Relaxed structures: CaNi2RuO6

In CaNi2RuO6, one Ru atom in 4 was replaced by Al, In or Os. All runs used one cell of 40 atoms, in which the atoms and the lattice relaxed.

Al substituting for Ru in CaNi2RuO6 (R3), 1 in 4, spin-polarized, relaxed in r2SCAN:
{"group": "R3", "cell": {"a": 10.208, "c": 14.047}, "sites": [["Al", "3a", 0, 0, 0.518], ["Ca", "3a", 0, 0, 0.0025], ["Ca", "9b", 0.0035, 0.498, 0.9923], ["Ni", "3a", 0, 0, 0.2095], ["Ni", "3a", 0, 0, 0.7118], ["Ni", "9b", 0.0065, 0.5005, 0.2016], ["Ni", "9b", 0.1641, 0.8239, 0.0575], ["O", "9b", 0.0006, 0.8337, 0.1227], ["O", "9b", 0.0023, 0.201, 0.9397], ["O", "9b", 0.0031, 0.3272, 0.4589], ["O", "9b", 0.0172, 0.8418, 0.4553], ["O", "9b", 0.0301, 0.156, 0.6058], ["O", "9b", 0.0379, 0.6688, 0.605], ["O", "9b", 0.1712, 0.6819, 0.4529], ["O", "9b", 0.1867, 0.0563, 0.282], ["Ru", "9b", 0.0052, 0.5055, 0.5194]]}

Al substituting for Ru in CaNi2RuO6 (R3), 1 in 4, spin-polarized, relaxed in PBEsol (doubtful):
{"group": "R3", "cell": {"a": 10.137, "c": 13.703}, "sites": [["Al", "3a", 0, 0, 0.5169], ["Ca", "3a", 0, 0, 0.9877], ["Ca", "9b", 0.0033, 0.5011, 0.9914], ["Ni", "3a", 0, 0, 0.2023], ["Ni", "3a", 0, 0, 0.713], ["Ni", "9b", 0.0072, 0.5015, 0.2049], ["Ni", "9b", 0.1661, 0.8295, 0.0553], ["O", "9b", 0.0012, 0.3253, 0.4566], ["O", "9b", 0.0045, 0.8403, 0.1205], ["O", "9b", 0.0052, 0.7123, 0.9439], ["O", "9b", 0.008, 0.2148, 0.9459], ["O", "9b", 0.0098, 0.8342, 0.4551], ["O", "9b", 0.0305, 0.153, 0.61], ["O", "9b", 0.1677, 0.1589, 0.7877], ["O", "9b", 0.1753, 0.051, 0.2787], ["Ru", "9b", 0.0012, 0.5013, 0.517]]}

In substituting for Ru in CaNi2RuO6 (R3), 1 in 4, spin-polarized, relaxed in r2SCAN:
{"group": "R3", "cell": {"a": 10.341, "c": 13.903}, "sites": [["Ca", "3a", 0, 0, 0.0004], ["Ca", "9b", 0.1704, 0.3426, 0.3217], ["In", "3a", 0, 0, 0.5013], ["Ni", "3a", 0, 0, 0.2112], ["Ni", "3a", 0, 0, 0.7139], ["Ni", "9b", 0.0029, 0.5058, 0.7206], ["Ni", "9b", 0.1657, 0.8293, 0.5368], ["O", "9b", 0.0031, 0.2015, 0.9424], ["O", "9b", 0.0062, 0.3264, 0.4595], ["O", "9b", 0.0066, 0.7109, 0.9407], ["O", "9b", 0.0173, 0.8161, 0.4506], ["O", "9b", 0.0472, 0.1686, 0.6121], ["O", "9b", 0.1656, 0.1616, 0.1231], ["O", "9b", 0.1701, 0.1603, 0.7893], ["O", "9b", 0.1864, 0.0476, 0.2823], ["Ru", "9b", 0.003, 0.4991, 0.5189]]}

In substituting for Ru in CaNi2RuO6 (R3), 1 in 4, spin-polarized, relaxed in PBEsol (doubtful):
{"group": "R3", "cell": {"a": 10.249, "c": 13.596}, "sites": [["Ca", "3a", 0, 0, 0.9777], ["Ca", "9b", 0.1735, 0.349, 0.3225], ["In", "3a", 0, 0, 0.4981], ["Ni", "3a", 0, 0, 0.2011], ["Ni", "3a", 0, 0, 0.7172], ["Ni", "9b", 0.0064, 0.5047, 0.7203], ["Ni", "9b", 0.1622, 0.8274, 0.5411], ["O", "9b", 0.001, 0.32, 0.4579], ["O", "9b", 0.0075, 0.2166, 0.949], ["O", "9b", 0.0094, 0.808, 0.45], ["O", "9b", 0.0165, 0.7168, 0.945], ["O", "9b", 0.0538, 0.1642, 0.6173], ["O", "9b", 0.1587, 0.1551, 0.1178], ["O", "9b", 0.1606, 0.1561, 0.7947], ["O", "9b", 0.1699, 0.036, 0.276], ["Ru", "9b", 0.1618, 0.3355, 0.8508]]}

Os substituting for Ru in CaNi2RuO6 (R3), 1 in 4, spin-polarized, relaxed in r2SCAN:
{"group": "R3", "cell": {"a": 10.356, "c": 14.039}, "sites": [["Ca", "3a", 0, 0, 0.9998], ["Ca", "9b", 0.0007, 0.4988, 0.9968], ["Ni", "3a", 0, 0, 0.2066], ["Ni", "3a", 0, 0, 0.7182], ["Ni", "9b", 0.0005, 0.4998, 0.7154], ["Ni", "9b", 0.167, 0.3379, 0.5392], ["O", "9b", 0.0017, 0.8381, 0.4531], ["O", "9b", 0.0023, 0.8367, 0.1218], ["O", "9b", 0.0053, 0.3335, 0.456], ["O", "9b", 0.008, 0.704, 0.9421], ["O", "9b", 0.0165, 0.208, 0.9449], ["O", "9b", 0.0284, 0.1536, 0.6074], ["O", "9b", 0.167, 0.6711, 0.4536], ["O", "9b", 0.1806, 0.0441, 0.2781], ["Os", "3a", 0, 0, 0.517], ["Ru", "9b", 0.1651, 0.8315, 0.8512]]}

Os substituting for Ru in CaNi2RuO6 (R3), 1 in 4, spin-polarized, relaxed in PBEsol (doubtful):
{"group": "R3", "cell": {"a": 10.22, "c": 13.848}, "sites": [["Ca", "3a", 0, 0, 0.9922], ["Ca", "9b", 0.0015, 0.4994, 0.994], ["Ni", "3a", 0, 0, 0.2027], ["Ni", "3a", 0, 0, 0.7214], ["Ni", "9b", 0.0011, 0.4996, 0.7191], ["Ni", "9b", 0.1666, 0.3366, 0.5382], ["O", "9b", 0.0028, 0.3394, 0.1214], ["O", "9b", 0.0039, 0.8405, 0.12], ["O", "9b", 0.0079, 0.709, 0.9436], ["O", "9b", 0.0134, 0.2151, 0.9468], ["O", "9b", 0.0346, 0.1558, 0.6105], ["O", "9b", 0.1665, 0.1661, 0.4534], ["O", "9b", 0.1691, 0.1622, 0.788], ["O", "9b", 0.1749, 0.0461, 0.2772], ["Os", "3a", 0, 0, 0.5169], ["Ru", "9b", 0.166, 0.8319, 0.8505]]}
